Relaxed structures: Ge

In pure Ge, every Ge atom was replaced by C, Si or Sn. Each began in the structure of Ge, and the atoms and the lattice relaxed within its symmetry.

Sn (Fd-3m), relaxed in SCAN (GPAW):
{"group": "Fd-3m", "origin": 2, "cell": {"a": 6.532}, "sites": [["Sn", "8b", 0.125, 0.125, 0.625]]}
